Relaxed structures from a DFT study of Al on Ta's site in LiTaO3 (R3c)

They can include metastable forms and reference structures, such as a clean host or a free molecule. Learned potentials proposed many of the starting structures, and made any amorphous part.

A periodic cell (1 Al, 16 Li, 48 O and 15 Ta atoms, net moment 2 μB), relaxed in HSE06:
80
Lattice="5.1374 -8.8982 0 -5.1374 -8.8982 0 -5.1374 -2.9661 -9.201" pbc="T T T"
Li -5.153 -11.852 -9.19
Li -7.678 -7.407 -9.183
Li -2.565 -7.44 -9.183
Li -0.002 -11.865 -9.121
Ta -5.139 -14.831 -8.47
Ta -7.756 -10.386 -8.461
Ta -2.543 -10.421 -8.461
Ta -5.115 -5.888 -8.458
O -4.207 -19.529 -7.504
O -4.129 -16.126 -7.494
O -6.764 -15.053 -7.5
O -1.627 -15.043 -7.525
O -4.513 -13.303 -7.502
O -6.708 -11.683 -7.519
O -1.531 -11.675 -7.513
O -4.203 -10.598 -7.51
O -1.936 -8.858 -7.53
O -7.076 -8.849 -7.513
O -4.127 -7.24 -7.506
O -4.535 -4.387 -7.503
Li -5.12 -17.821 -6.91
Li -2.55 -13.323 -6.912
Li -5.137 -8.898 -6.88
Li -2.602 -4.46 -6.907
Al -0.007 -11.861 -6.393
Ta -2.538 -16.322 -6.195
Ta -5.147 -11.84 -6.196
Ta -2.585 -7.443 -6.193
O -3.558 -17.598 -5.201
O -3.102 -14.734 -5.246
O -6.232 -13.12 -5.241
O -0.925 -13.038 -5.208
O -3.538 -12.079 -5.193
O -0.574 -10.472 -5.211
O -5.779 -10.321 -5.221
O -3.571 -8.745 -5.215
O -0.929 -7.731 -5.24
O -6.049 -7.618 -5.214
O -3.177 -5.91 -5.205
O -3.635 -3.163 -5.218
Li -2.544 -10.411 -4.597
Li 2.538 -10.384 -4.594
Li -5.118 -5.891 -4.611
Li 0.005 -5.943 -4.548
Ta -2.577 -13.328 -3.872
Ta -5.139 -8.897 -3.87
Ta 0.022 -8.902 -3.868
Ta -2.569 -4.48 -3.86
O -1.633 -18.005 -2.907
O -1.553 -14.638 -2.921
O -4.204 -13.57 -2.929
O 0.936 -13.555 -2.906
O -1.936 -11.818 -2.9
O -4.137 -10.205 -2.901
O 1.007 -10.213 -2.901
O -1.625 -9.129 -2.924
O -4.497 -7.369 -2.912
O 0.63 -7.372 -2.929
O -1.554 -5.766 -2.925
O -1.95 -2.923 -2.93
Li 0 -11.868 -2.254
Li -2.549 -7.42 -2.268
Li 2.559 -7.403 -2.268
Li -0.006 -2.983 -2.271
Ta -0.005 -14.836 -1.58
Ta -2.565 -10.38 -1.578
Ta 2.574 -10.391 -1.577
Ta 0.006 -5.934 -1.536
O -1.006 -16.138 -0.619
O -0.62 -13.301 -0.613
O -3.562 -11.686 -0.6
O 1.569 -11.688 -0.606
O -0.933 -10.596 -0.605
O 1.943 -8.862 -0.609
O -3.19 -8.848 -0.62
O -1.01 -7.238 -0.62
O 1.645 -6.157 -0.623
O -3.508 -6.14 -0.602
O -0.619 -4.402 -0.623
O -0.927 -1.705 -0.619

A periodic cell (1 Al, 16 Li, 48 O and 15 Ta atoms, charge +3, net moment 1 μB), relaxed in DD-RSH-CAM:
80
Lattice="5.1374 -8.8982 0 -5.1374 -8.8982 0 -5.1374 -2.9661 -9.201" pbc="T T T"
Li -2.637 -16.361 -9.139
Li -7.644 -16.261 -9.138
Li -5.135 -11.89 -9.127
Ta -5.212 -6.146 -8.69
Ta -5.108 -14.81 -8.507
Ta -2.591 -10.342 -8.491
Ta -7.725 -10.373 -8.416
O -6.711 -15.069 -7.482
O -1.595 -15.021 -7.541
O -4.569 -13.289 -7.45
O -1.63 -11.669 -7.536
O -4.21 -10.596 -7.491
O -1.939 -8.851 -7.48
O -7.082 -8.817 -7.491
O -4.106 -7.15 -7.485
O -4.201 -19.425 -7.446
O -4.093 -16.021 -7.432
O -6.742 -11.659 -7.414
Li -2.648 -13.352 -7.085
O -4.595 -4.301 -7.007
Li -5.078 -17.6 -6.869
Li -7.465 -13.429 -6.852
Li -5.116 -8.87 -6.863
Al -0.287 -11.318 -6.517
Ta -2.466 -16.281 -6.166
Ta -5.121 -11.792 -6.159
Ta -2.552 -7.417 -6.182
O -0.095 -13.737 -5.986
Li -5.052 -14.811 -5.473
O -0.618 -12.801 -5.282
O -3.531 -17.49 -5.163
O -3.023 -14.655 -5.243
O -6.203 -13.104 -5.191
O -5.737 -10.294 -5.174
O -0.603 -10.226 -5.214
O -3.545 -8.683 -5.178
O -6.011 -7.617 -5.175
O -0.906 -7.579 -5.206
O -3.087 -5.819 -5.188
O -3.511 -12.085 -5.147
Li -2.521 -10.387 -4.541
Li -2.438 -18.997 -4.404
Li -4.939 -6.128 -4.337
Ta -5.071 -8.898 -3.858
Ta -0.011 -8.914 -3.934
Ta -2.742 -13.35 -3.757
Ta -2.395 -4.635 -3.729
O 0.992 -13.583 -2.969
O 1.071 -10.191 -2.957
O -1.973 -2.95 -2.954
O -1.572 -18.039 -2.884
O -1.522 -14.569 -2.944
O -1.96 -11.817 -2.905
O -4.088 -10.175 -2.867
O -1.587 -9.116 -2.868
O -4.503 -7.358 -2.873
O -4.269 -13.534 -2.793
O 0.706 -7.41 -2.826
O -1.569 -5.898 -2.748
Li -2.445 -16.337 -2.371
Li 0.019 -11.877 -2.411
Li -5.184 -11.766 -2.434
Li -2.616 -7.508 -2.167
Ta 0.01 -14.794 -1.556
Ta -2.518 -10.364 -1.555
Ta 2.541 -10.371 -1.583
Ta 0.071 -6.155 -1.564
O -1.037 -16.088 -0.647
O -0.592 -13.273 -0.6
O 1.586 -11.675 -0.59
O -0.91 -10.578 -0.58
O 1.963 -8.856 -0.599
O -3.175 -8.838 -0.58
O -3.519 -6.159 -0.573
O -0.673 -4.502 -0.587
O -0.913 -1.735 -0.626
O -3.567 -11.616 -0.517
O -0.976 -7.281 -0.508
O 1.651 -6.09 -0.548
Li -5.172 -8.868 -0.441

A periodic cell (1 Al, 16 Li, 48 O and 15 Ta atoms, charge +2), relaxed in DD-RSH-CAM:
80
Lattice="5.1374 -8.8982 0 -5.1374 -8.8982 0 -5.1374 -2.9661 -9.201" pbc="T T T"
Li -2.668 -16.354 -9.19
Li -5.142 -11.905 -9.137
Li -2.538 -7.415 -9.125
Ta -5.195 -6.126 -8.571
Ta -5.151 -14.825 -8.481
Ta -2.565 -10.386 -8.465
Ta -7.738 -10.351 -8.43
O -4.235 -19.326 -7.504
O -4.074 -16.046 -7.481
O -6.759 -15.093 -7.503
O -4.565 -13.276 -7.512
O -1.509 -11.649 -7.492
O -4.182 -10.628 -7.48
O -1.933 -8.862 -7.516
O -7.091 -8.809 -7.504
O -4.133 -7.285 -7.502
O -1.57 -14.966 -7.431
O -6.724 -11.63 -7.443
O -4.367 -4.484 -7.425
Li -2.617 -13.308 -7.052
Li -5.122 -17.572 -6.915
Li -7.569 -13.379 -6.916
Li -5.146 -8.926 -6.849
Al -0.122 -11.314 -6.428
Ta -5.143 -11.849 -6.17
Ta -2.581 -7.461 -6.178
Ta -2.524 -16.288 -6.148
O 0.271 -13.178 -6.119
O -3.915 -3.442 -5.482
O -3.572 -17.529 -5.17
O -3.08 -14.703 -5.173
O -6.216 -13.139 -5.216
O -3.479 -12.141 -5.191
O -5.733 -10.335 -5.186
O -3.564 -8.741 -5.18
O -6.049 -7.654 -5.185
O -0.929 -7.637 -5.227
O -3.145 -5.941 -5.177
O -0.672 -10.301 -5.147
Li -5.157 -14.897 -4.761
Li -2.555 -10.43 -4.569
Li -5.022 -6.106 -4.472
Li -2.476 -19.057 -4.418
Ta -5.109 -8.916 -3.853
Ta -0.067 -8.949 -3.908
Ta -2.563 -4.556 -3.836
Ta -2.797 -13.341 -3.724
O 0.889 -13.592 -2.963
O -2.059 -2.91 -3.01
O -1.616 -18.05 -2.901
O -1.577 -14.577 -2.941
O -1.981 -11.828 -2.914
O -4.128 -10.205 -2.862
O 1.013 -10.157 -2.906
O -1.642 -9.111 -2.853
O -4.537 -7.366 -2.908
O 0.59 -7.332 -2.907
O -4.343 -13.497 -2.799
O -1.617 -5.772 -2.839
Li -2.536 -16.344 -2.334
Li -0.02 -11.865 -2.345
Li -0.125 -2.87 -2.316
Li -2.639 -7.449 -2.224
Ta -0.018 -14.818 -1.57
Ta 2.531 -10.393 -1.565
Ta -2.578 -10.361 -1.535
Ta -0.005 -6.092 -1.549
O -1.055 -16.122 -0.654
O -0.613 -13.306 -0.59
O 1.542 -11.694 -0.612
O -0.953 -10.608 -0.587
O -3.209 -8.855 -0.558
O 1.959 -8.877 -0.578
O -1.027 -7.284 -0.556
O -3.52 -6.166 -0.624
O 1.607 -6.16 -0.582
O -0.689 -4.488 -0.555
O -0.949 -1.78 -0.632
O -3.596 -11.649 -0.527
Li -5.193 -8.918 -0.122

A periodic cell (1 Al, 16 Li, 48 O and 15 Ta atoms, charge +1, net moment 1 μB), relaxed in DD-RSH-CAM:
80
Lattice="5.1374 -8.8982 0 -5.1374 -8.8982 0 -5.1374 -2.9661 -9.201" pbc="T T T"
Li -5.134 -11.921 -9.176
Li -2.587 -7.407 -9.151
Ta -5.149 -14.849 -8.476
Ta -7.729 -10.37 -8.46
Ta -2.591 -10.39 -8.47
Ta -5.121 -5.854 -8.485
O -4.223 -19.422 -7.551
O -4.599 -4.274 -7.611
O -4.109 -16.074 -7.471
O -6.781 -15.054 -7.525
O -1.621 -15.019 -7.539
O -4.578 -13.282 -7.519
O -1.637 -11.679 -7.472
O -4.227 -10.616 -7.506
O -7.076 -8.834 -7.513
O -1.991 -8.846 -7.522
O -4.122 -7.159 -7.495
O -6.763 -11.672 -7.439
Li -7.757 -13.389 -7.048
Li -2.669 -13.357 -7.023
Li -5.147 -17.732 -6.877
Li -5.124 -8.875 -6.89
Al -0.113 -11.568 -6.585
Ta -2.496 -16.296 -6.201
Ta -5.169 -11.862 -6.178
Ta -2.583 -7.415 -6.188
O -0.551 -10.268 -5.322
O -3.535 -17.503 -5.181
O -2.976 -14.663 -5.244
O -6.231 -13.116 -5.182
O -0.067 -12.86 -5.167
O -3.503 -12.128 -5.21
O -5.746 -10.329 -5.204
O -3.57 -8.713 -5.209
O -6.027 -7.639 -5.219
O -0.941 -7.611 -5.241
O -3.171 -5.88 -5.191
O 1.11 -12.322 -5.135
Li -2.486 -10.418 -4.695
Li -0.002 -6.055 -4.559
Li -2.472 -19.053 -4.434
Li -5.055 -6.06 -4.442
Ta -0.041 -8.964 -3.982
Ta -5.107 -8.921 -3.869
Ta -2.748 -13.348 -3.774
Ta -2.523 -4.58 -3.784
O -1.935 -11.829 -2.97
O 1.025 -10.189 -2.956
O -2.031 -2.926 -2.984
O -1.628 -18.035 -2.934
O -1.552 -14.584 -2.934
O -4.306 -13.55 -2.886
O 0.958 -13.615 -2.859
O -4.133 -10.207 -2.89
O -1.635 -9.153 -2.947
O -4.537 -7.377 -2.902
O 0.574 -7.342 -2.943
O -1.593 -5.834 -2.834
Li 2.533 -7.443 -2.359
Li 0.004 -11.88 -2.308
Li -2.603 -7.503 -2.25
Li -0.087 -2.941 -2.2
Ta -2.546 -10.381 -1.602
Ta 2.522 -10.382 -1.592
Ta -0.01 -14.844 -1.543
Ta -0.007 -6.027 -1.506
O -0.951 -1.751 -0.693
O -1.025 -16.149 -0.607
O -0.623 -13.321 -0.581
O -3.567 -11.664 -0.617
O 1.544 -11.678 -0.612
O -0.931 -10.627 -0.63
O 1.937 -8.864 -0.615
O -3.144 -8.846 -0.635
O -3.505 -6.166 -0.603
O 1.651 -6.161 -0.615
O -0.595 -4.442 -0.618
O -0.99 -7.288 -0.541
Li -5.119 -8.944 -0.147
Li -2.519 -4.426 0

A periodic cell (1 Al, 16 Li, 48 O and 15 Ta atoms), relaxed in DD-RSH-CAM:
80
Lattice="5.1374 -8.8982 0 -5.1374 -8.8982 0 -5.1374 -2.9661 -9.201" pbc="T T T"
Li -5.141 -11.89 -9.171
Li -2.596 -7.436 -9.157
Ta -5.155 -14.845 -8.48
Ta -2.555 -10.413 -8.454
Ta -5.102 -5.873 -8.496
Ta -7.75 -10.389 -8.442
O -1.613 -15.047 -7.564
O -4.56 -4.323 -7.637
O -4.195 -19.5 -7.47
O -4.112 -16.082 -7.471
O -6.777 -15.051 -7.512
O -4.553 -13.301 -7.501
O -6.721 -11.67 -7.468
O -4.208 -10.624 -7.501
O -1.972 -8.856 -7.521
O -7.075 -8.844 -7.512
O -4.111 -7.198 -7.515
O -1.579 -11.674 -7.45
Li -2.616 -13.364 -7.001
Li -5.121 -8.885 -6.894
Li -0.006 -8.899 -6.863
Li -2.657 -4.46 -6.942
Al -0.071 -11.684 -6.432
Ta -2.499 -16.301 -6.21
Ta -5.154 -11.863 -6.177
Ta -2.575 -7.423 -6.191
O -2.931 -14.654 -5.262
O -0.571 -10.249 -5.286
O -3.534 -17.503 -5.179
O -6.265 -13.092 -5.211
O -3.493 -12.117 -5.208
O -5.737 -10.332 -5.201
O -3.562 -8.725 -5.208
O -6.022 -7.649 -5.232
O -0.935 -7.599 -5.235
O -3.177 -5.922 -5.186
O -0.282 -12.993 -5.15
O 1.052 -12.369 -5.089
Li -2.489 -10.411 -4.69
Li -5.101 -5.977 -4.58
Li -0.038 -6.007 -4.513
Li -2.488 -19.072 -4.424
Ta -0.049 -8.956 -3.983
Ta -5.108 -8.905 -3.864
Ta -2.662 -13.334 -3.802
Ta -2.602 -4.526 -3.838
O 0.572 -7.321 -2.952
O -2.05 -2.898 -3.003
O -1.627 -18.023 -2.934
O -1.557 -14.601 -2.9
O -4.23 -13.555 -2.919
O -1.924 -11.801 -2.948
O -4.126 -10.194 -2.888
O 1.02 -10.157 -2.935
O -1.634 -9.128 -2.921
O -4.53 -7.373 -2.895
O -1.591 -5.758 -2.88
O 0.955 -13.617 -2.805
Li 0.021 -11.871 -2.535
Li -2.581 -7.456 -2.254
Li 2.516 -7.433 -2.332
Li -0.069 -2.955 -2.223
Ta -2.543 -10.375 -1.587
Ta 2.53 -10.388 -1.587
Ta -0.019 -14.846 -1.536
Ta -0.002 -6.02 -1.534
O -0.59 -4.424 -0.659
O -0.948 -1.75 -0.69
O -1.017 -16.167 -0.589
O -0.633 -13.34 -0.553
O -3.557 -11.682 -0.638
O 1.552 -11.678 -0.605
O -0.937 -10.607 -0.601
O 1.945 -8.872 -0.598
O -3.157 -8.846 -0.612
O -1.011 -7.261 -0.57
O -3.522 -6.176 -0.569
O 1.637 -6.183 -0.61
Li -2.508 -4.435 -0.014
Li 0.017 -0.062 -0.01

A periodic cell (1 Al, 16 Li, 48 O and 15 Ta atoms, charge -2), relaxed in DD-RSH-CAM:
80
Lattice="5.1374 -8.8982 0 -5.1374 -8.8982 0 -5.1374 -2.9661 -9.201" pbc="T T T"
Li 0.001 -11.861 -8.998
Ta -5.138 -14.832 -8.471
Ta -7.744 -10.392 -8.46
Ta -2.541 -10.41 -8.458
Ta -5.126 -5.893 -8.46
O -4.158 -19.576 -7.471
O -4.143 -16.13 -7.501
O -1.633 -15.077 -7.528
O -6.759 -15.037 -7.503
O -4.504 -13.314 -7.508
O -6.673 -11.672 -7.524
O -1.512 -11.611 -7.472
O -4.189 -10.612 -7.512
O -7.094 -8.857 -7.514
O -1.961 -8.836 -7.535
O -4.123 -7.221 -7.509
O -4.594 -4.406 -7.472
Li -5.137 -8.899 -6.924
Li -2.428 -13.3 -6.849
Li -0.02 -9.035 -6.85
Li -2.676 -4.367 -6.847
Ta -2.571 -16.314 -6.188
Ta -5.133 -11.871 -6.187
Al 0.002 -11.864 -6.198
Ta -2.566 -7.417 -6.186
O -3.549 -17.603 -5.202
O -3.173 -14.791 -5.227
O -6.147 -13.149 -5.224
O -1.045 -13.096 -5.216
O -3.529 -12.067 -5.197
O -5.755 -10.336 -5.222
O -0.538 -10.345 -5.211
O -3.573 -8.716 -5.216
O -0.947 -7.652 -5.224
O -6.075 -7.635 -5.215
O -3.188 -5.916 -5.207
O -3.55 -3.256 -5.21
Li -0.012 -14.752 -4.661
Li 2.511 -10.434 -4.659
Li -2.494 -10.405 -4.649
Li 0.004 -5.932 -4.509
Ta -2.479 -13.326 -3.947
Ta -0.026 -8.986 -3.946
Ta -5.138 -8.9 -3.881
Ta -2.629 -4.382 -3.944
O -1.617 -18.006 -2.902
O -1.53 -14.644 -2.921
O -4.16 -13.596 -2.938
O 0.944 -13.577 -2.889
O -1.954 -11.82 -2.889
O -4.143 -10.193 -2.9
O 1.018 -10.192 -2.886
O -1.641 -9.145 -2.923
O -4.508 -7.386 -2.905
O 0.585 -7.393 -2.94
O -1.556 -5.708 -2.939
O -1.954 -2.9 -2.926
Li 0.001 -11.867 -2.301
Li -2.512 -7.375 -2.282
Li 2.506 -7.388 -2.28
Li 0.011 -3.033 -2.285
Ta -0.001 -14.84 -1.586
Ta -2.568 -10.375 -1.587
Ta 2.577 -10.387 -1.585
Ta 0 -5.933 -1.639
O -1.001 -16.124 -0.602
O -0.611 -13.306 -0.612
O -3.569 -11.659 -0.592
O 1.565 -11.675 -0.608
O -0.943 -10.604 -0.606
O -3.184 -8.863 -0.603
O 1.97 -8.871 -0.595
O -1.036 -7.21 -0.639
O -3.528 -6.16 -0.589
O 1.625 -6.193 -0.638
O -0.583 -4.397 -0.638
O -0.944 -1.706 -0.6
Li -0.013 -8.846 -0.007
Li -2.509 -4.463 -0.006
Li 2.535 -4.494 -0.009

A periodic cell (1 Al, 16 Li, 48 O and 15 Ta atoms, charge -1, net moment 1 μB), relaxed in DD-RSH-CAM:
80
Lattice="5.1374 -8.8982 0 -5.1374 -8.8982 0 -5.1374 -2.9661 -9.201" pbc="T T T"
Li -5.136 -11.862 -9.191
Li -2.61 -7.474 -9.196
Li -0.009 -11.878 -9.041
Ta -5.159 -14.848 -8.477
Ta -7.743 -10.393 -8.46
Ta -2.534 -10.416 -8.453
Ta -5.109 -5.881 -8.461
O -4.183 -19.539 -7.485
O -4.125 -16.107 -7.491
O -6.766 -15.045 -7.504
O -1.624 -15.046 -7.525
O -4.525 -13.3 -7.531
O -6.685 -11.663 -7.501
O -1.512 -11.635 -7.46
O -4.184 -10.62 -7.502
O -7.087 -8.847 -7.522
O -1.962 -8.838 -7.537
O -4.122 -7.217 -7.506
O -4.575 -4.373 -7.495
Li -2.583 -13.313 -7.038
Li -0.029 -8.985 -6.852
Li -5.12 -8.903 -6.917
Li -2.668 -4.382 -6.842
Al 0.084 -11.786 -6.283
Ta -2.543 -16.317 -6.198
Ta -5.135 -11.88 -6.184
Ta -2.574 -7.424 -6.183
O -3.542 -17.566 -5.195
O -3.075 -14.729 -5.241
O -6.135 -13.158 -5.209
O -0.867 -13.109 -5.179
O -3.486 -12.103 -5.224
O -5.741 -10.347 -5.214
O -0.511 -10.345 -5.227
O -3.57 -8.726 -5.213
O -6.054 -7.651 -5.225
O -0.945 -7.659 -5.232
O -3.18 -5.915 -5.201
O -3.53 -3.235 -5.233
Li -2.467 -10.43 -4.699
Li 2.521 -10.424 -4.653
Li -5.095 -5.971 -4.593
Li -0.068 -5.982 -4.515
Ta -0.023 -8.978 -3.948
Ta -5.143 -8.921 -3.876
Ta -2.637 -4.378 -3.943
Ta -2.634 -13.347 -3.847
O 0.574 -7.354 -2.953
O -1.621 -18.012 -2.904
O -1.571 -14.625 -2.908
O 0.92 -13.578 -2.906
O -4.21 -13.546 -2.908
O -1.934 -11.827 -2.933
O -4.139 -10.202 -2.895
O 1.019 -10.179 -2.886
O -1.64 -9.145 -2.927
O -4.527 -7.373 -2.922
O -1.57 -5.707 -2.917
O -1.963 -2.902 -2.921
Li 0.002 -11.86 -2.282
Li -2.548 -7.385 -2.33
Li 2.493 -7.403 -2.271
Li -0.047 -2.992 -2.222
Ta -0.004 -14.844 -1.583
Ta -2.57 -10.375 -1.593
Ta 2.569 -10.389 -1.586
Ta -0.045 -5.973 -1.588
O -1.007 -16.124 -0.605
O -0.611 -13.311 -0.607
O -3.57 -11.671 -0.608
O 1.557 -11.675 -0.609
O -0.942 -10.62 -0.623
O -3.174 -8.866 -0.603
O 1.972 -8.872 -0.586
O -1.037 -7.253 -0.613
O -3.52 -6.167 -0.603
O 1.608 -6.2 -0.635
O -0.594 -4.411 -0.615
O -0.939 -1.721 -0.615
Li -2.521 -4.439 -0.017

A periodic cell (1 Al, 16 Li, 48 O and 15 Ta atoms, charge +4), relaxed in DD-RSH-CAM:
80
Lattice="5.1374 -8.8982 0 -5.1374 -8.8982 0 -5.1374 -2.9661 -9.201" pbc="T T T"
Li -7.541 -16.338 -9.119
Li -5.136 -11.864 -9.12
Ta -5.01 -6.086 -8.814
Ta -5.068 -14.77 -8.498
Ta -2.611 -10.326 -8.492
Ta -7.745 -10.361 -8.397
O -4.562 -13.242 -7.463
O -1.626 -11.612 -7.549
O -4.223 -10.567 -7.482
O -7.099 -8.755 -7.484
O -1.953 -8.812 -7.51
O -4.1 -7.136 -7.481
O -4.186 -19.463 -7.387
O -3.969 -15.964 -7.419
O -6.642 -15.076 -7.447
O -6.741 -11.64 -7.406
O -4.582 -4.415 -7.211
O -1.297 -14.552 -7.15
Li -5.131 -17.597 -6.994
Li -2.714 -13.088 -6.898
Li -5.131 -8.833 -6.921
Li -7.448 -13.432 -6.817
Al -0.281 -11.423 -6.489
O -0.283 -13.998 -6.329
Ta -5.156 -11.765 -6.162
Ta -2.56 -7.416 -6.174
Ta -2.547 -16.375 -6.041
O -0.76 -13.011 -5.493
Li -5.108 -14.817 -5.414
O -3.115 -14.751 -5.15
O -6.228 -13.085 -5.196
O -3.516 -12.126 -5.18
O -3.536 -8.681 -5.169
O -0.88 -7.654 -5.228
O -6.022 -7.595 -5.16
O -3.096 -5.815 -5.2
O -3.504 -17.608 -5.107
O -0.584 -10.359 -5.136
O -5.733 -10.285 -5.145
Li -2.534 -10.46 -4.583
Li -4.939 -6.049 -4.359
Li -2.406 -19.098 -4.338
Ta -0.034 -8.96 -3.93
Ta -2.764 -13.362 -3.755
Ta -5.061 -8.869 -3.848
Ta -2.427 -4.624 -3.74
O 0.969 -13.563 -2.977
O -1.996 -2.928 -2.976
O -1.555 -18.04 -2.856
O -1.543 -14.556 -2.912
O -1.967 -11.805 -2.942
O 1.055 -10.19 -2.9
O -1.61 -9.085 -2.857
O -4.5 -7.329 -2.878
O -4.291 -13.515 -2.785
O -4.088 -10.157 -2.846
O 0.657 -7.426 -2.823
O -1.589 -5.857 -2.732
Li -5.218 -11.735 -2.598
Li 0.007 -11.895 -2.502
Li -2.47 -16.348 -2.332
Li -2.647 -7.436 -2.124
Ta -0.015 -14.789 -1.562
Ta 2.54 -10.361 -1.564
Ta -2.462 -10.315 -1.607
Ta 0.053 -6.149 -1.571
O -1.052 -16.074 -0.65
O -0.537 -13.272 -0.561
O -3.461 -11.71 -0.568
O -0.886 -10.579 -0.587
O 1.962 -8.848 -0.593
O -3.534 -6.2 -0.565
O 1.641 -6.081 -0.571
O -0.878 -1.75 -0.618
O 1.656 -11.684 -0.541
Li -5.173 -8.855 -0.472
O -3.169 -8.877 -0.541
O -0.998 -7.256 -0.496
O -0.678 -4.475 -0.516
Li 2.477 -13.47 -0.052

A periodic cell (1 Al, 16 Li, 48 O and 15 Ta atoms, net moment 2 μB), relaxed in DD-RSH-CAM:
80
Lattice="5.1374 -8.8982 0 -5.1374 -8.8982 0 -5.1374 -2.9661 -9.201" pbc="T T T"
Li -7.684 -16.321 -9.19
Li -5.161 -11.831 -9.198
Li -7.679 -7.424 -9.17
Li 0.002 -11.859 -9.127
Ta -5.126 -14.82 -8.484
Ta -7.774 -10.397 -8.451
Ta -2.544 -10.428 -8.457
Ta -5.126 -5.892 -8.449
O -4.215 -19.567 -7.475
O -4.119 -16.115 -7.519
O -6.752 -15.088 -7.518
O -1.623 -15.072 -7.514
O -4.533 -13.302 -7.505
O -6.715 -11.679 -7.511
O -1.53 -11.684 -7.516
O -4.198 -10.617 -7.517
O -7.118 -8.859 -7.505
O -1.938 -8.881 -7.502
O -4.111 -7.221 -7.505
O -4.545 -4.402 -7.471
Li -5.083 -17.777 -6.988
Li -7.701 -13.419 -6.976
Li -2.549 -13.34 -6.87
Li -5.155 -8.9 -6.901
Al -0.083 -11.947 -6.376
Ta -2.564 -16.321 -6.185
Ta -5.153 -11.838 -6.193
Ta -2.573 -7.444 -6.192
O -3.607 -17.609 -5.221
O -3.168 -14.783 -5.23
O -6.239 -13.11 -5.239
O -1.031 -13.066 -5.223
O -3.569 -12.091 -5.189
O -0.684 -10.468 -5.214
O -5.761 -10.314 -5.226
O -3.59 -8.713 -5.217
O -0.936 -7.735 -5.221
O -6.083 -7.635 -5.21
O -3.145 -5.892 -5.225
O -3.64 -3.13 -5.189
Li 0.016 -14.729 -4.646
Li -2.626 -10.406 -4.576
Li 2.544 -10.34 -4.574
Li -5.063 -14.802 -4.508
Ta -2.487 -13.328 -3.948
Ta -5.136 -8.882 -3.874
Ta 0.031 -8.841 -3.837
Ta -2.52 -4.513 -3.846
O 1.011 -10.22 -2.952
O -1.632 -18.031 -2.921
O -1.522 -14.628 -2.927
O -4.172 -13.618 -2.923
O 0.955 -13.567 -2.939
O -1.96 -11.796 -2.911
O -4.121 -10.175 -2.912
O -1.598 -9.123 -2.905
O -4.509 -7.373 -2.908
O 0.654 -7.377 -2.89
O -1.528 -5.777 -2.917
O -1.951 -2.942 -2.915
Li -2.533 -16.293 -2.251
Li -5.102 -11.893 -2.289
Li -0.004 -11.876 -2.301
Li -2.545 -7.436 -2.206
Ta -0.003 -14.834 -1.588
Ta -2.56 -10.384 -1.583
Ta 2.583 -10.395 -1.582
Ta 0.045 -5.897 -1.531
O -1.016 -16.115 -0.619
O -0.596 -13.291 -0.632
O -3.576 -11.652 -0.589
O 1.564 -11.669 -0.612
O -0.942 -10.602 -0.6
O 1.968 -8.857 -0.626
O -3.172 -8.84 -0.625
O -1.008 -7.191 -0.605
O -3.523 -6.159 -0.598
O 1.657 -6.155 -0.589
O -0.597 -4.385 -0.613
O -0.942 -1.712 -0.607

A periodic cell (16 Li, 48 O and 16 Ta atoms), relaxed in DD-RSH-CAM:
80
Lattice="5.1374 -8.8982 0 -5.1374 -8.8982 0 -5.1374 -2.9661 -9.201" pbc="T T T"
Li -10.269 -11.865 -9.196
Li -7.691 -7.418 -9.194
Ta -5.134 -14.841 -8.491
Ta -7.706 -10.387 -8.485
Ta -2.561 -10.388 -8.487
Ta -5.136 -5.942 -8.495
O -4.186 -19.512 -7.521
O -4.119 -16.121 -7.517
O -6.754 -15.064 -7.523
O -1.619 -15.068 -7.526
O -4.519 -13.308 -7.528
O -6.685 -11.671 -7.515
O -1.544 -11.677 -7.521
O -4.183 -10.622 -7.523
O -7.093 -8.854 -7.532
O -1.945 -8.861 -7.525
O -4.111 -7.224 -7.523
O -4.525 -4.408 -7.535
Li -2.577 -13.365 -6.879
Li -5.132 -8.912 -6.88
Li 0.006 -8.899 -6.883
Li -2.552 -4.463 -6.879
Ta -2.564 -16.321 -6.189
Ta -5.127 -11.878 -6.19
Ta 0.004 -11.882 -6.195
Ta -2.565 -7.427 -6.189
O -3.577 -17.609 -5.226
O -3.17 -14.789 -5.23
O -6.141 -13.162 -5.224
O -1.004 -13.162 -5.22
O -3.5 -12.106 -5.226
O -5.733 -10.34 -5.23
O -0.596 -10.347 -5.226
O -3.575 -8.71 -5.223
O -6.078 -7.653 -5.222
O -0.936 -7.654 -5.224
O -3.165 -5.894 -5.226
O -3.505 -3.211 -5.228
Li -2.564 -10.391 -4.581
Li -5.124 -5.949 -4.578
Li 0.01 -5.945 -4.588
Li -2.565 -1.502 -4.608
Ta -2.565 -13.355 -3.888
Ta -5.136 -8.908 -3.887
Ta 0.001 -8.906 -3.895
Ta -2.563 -4.454 -3.896
O -1.612 -18.029 -2.916
O -1.549 -14.642 -2.919
O -4.184 -13.584 -2.925
O 0.952 -13.586 -2.928
O -1.951 -11.825 -2.929
O -4.115 -10.191 -2.923
O 1.022 -10.189 -2.921
O -1.62 -9.136 -2.923
O -4.519 -7.373 -2.931
O 0.609 -7.373 -2.925
O -1.547 -5.739 -2.918
O -1.955 -2.924 -2.934
Li 0.006 -11.882 -2.306
Li -2.562 -7.427 -2.298
Li 2.578 -7.422 -2.278
Li 0.01 -2.981 -2.274
Ta 0.007 -14.843 -1.589
Ta -2.562 -10.387 -1.586
Ta 2.572 -10.392 -1.589
Ta 0.006 -5.947 -1.592
O -0.999 -16.129 -0.618
O -0.6 -13.308 -0.628
O -3.576 -11.673 -0.626
O 1.564 -11.68 -0.623
O -0.938 -10.615 -0.619
O -3.169 -8.856 -0.627
O 1.974 -8.856 -0.63
O -1.006 -7.226 -0.62
O -3.506 -6.17 -0.623
O 1.638 -6.177 -0.624
O -0.588 -4.406 -0.628
O -0.938 -1.729 -0.627
Li 0.009 -8.901 0
Li 2.575 -4.464 -0.005
